Relaxed structures: PbSnAs2

In PbSnAs2, every As atom was replaced by P, Sb or Bi. Each began in the structure of PbSnAs2, and the atoms and the lattice relaxed within its symmetry.

PbSnP2 (R3m), held on the lattice of PbSnAs2, relaxed in PBE+D3(BJ) (VASP):
{"group": "R3m", "cell": {"a": 4.178, "c": 26.796}, "sites": [["P", "3a", 0, 0, 0.0154], ["P", "3a", 0, 0, 0.4819], ["Pb", "3a", 0, 0, 0.8644], ["Sn", "3a", 0, 0, 0.3883]]}
